BeTm2Co2Zn (P21/m)

The starting structure is that of EuPdZn (P21/m), with Eu replaced by Tm, Pd replaced by Co, and the Zn on one of its sites replaced by Be.

VASP relaxed the atoms and the lattice in PBE, with PBE PAW potentials (Be, Co, Zn, Tm_3), a 520 eV cutoff, Gaussian smearing of 0.1 eV and 4×7×4 k-points along the computed cell's own vectors. The spins are collinear and spin–orbit coupling is left out, so no moment has an orbital part. An atom's moment is the part within a sphere round it, so the atoms' moments needn't add up to the cell's.

Computing times, on virtual CPUs of a shared Intel Xeon server
Method | k-points | Work | Runs | Total CPU time
PBE (VASP) | 4×7×4 | 1 cell of 12 atoms, relaxed | 7 | 5 h
A total includes any relaxation, mostly from another method's geometry, and further runs for band edges, spin states, other properties or references, whose cells and meshes can differ.

The 4f electrons of Tm are frozen in the core, as in Tm³⁺, so no computed moment includes theirs. By Hund's rules the free ion has 7 μB, from spin and orbit together, and a crystal's field can lower that. The PBE formation energy is against the pure elements, each relaxed by the same method, and has no fitted corrections. In a test on known compounds, such values lay typically 0.05 eV per atom from measured enthalpies, and over 0.18 in one case of ten. It doesn't show whether the crystal is stable against other compounds.

The crystal is monoclinic (P21/m). Its 12-atom cell in POSCAR format:
BeTm2Co2Zn
1.0
6.6441 0 -0.1367
0 3.9587 0
-0.1571 0 7.3084
Be Co Zn Tm
2 4 2 4
Direct
0.1745 0.25 0.9275
0.8255 0.75 0.0725
0.272 0.25 0.6326
0.8335 0.25 0.9305
0.728 0.75 0.3674
0.1665 0.75 0.0695
0.6601 0.25 0.5724
0.3399 0.75 0.4276
0.0168 0.25 0.2994
0.5177 0.25 0.1825
0.9832 0.75 0.7006
0.4823 0.75 0.8175

Spin moments in μB, without the 4f electrons of Tm, in the same order of atoms:
PBE: 0.00 0.00 0.00 0.00 0.00 0.00 0.00 0.00 0.00 0.00 0.00 0.00

Property | Method and value
Net spin moment of the 12-atom cell, without the 4f electrons of Tm | PBE gives 0.00 μB
Formation energy | PBE gives −0.259 eV/atom
Volume | PBE gives 16.01 Å³ per atom

In PBE the state given has no atom with a moment of 0.1 μB or more, and no gap or one of under 0.1 eV. Its spins started with sizes of 2.5 μB on Co. The crystal was first relaxed from a start with parallel spins, and two other patterns of signs were then tried at that geometry. Both ended with much the same moments as the first. An order that wasn't tried may lie lower. The relaxation kept the symmetry of the atoms and their starting spins. Any distortions of under 0.02 Å were then averaged out.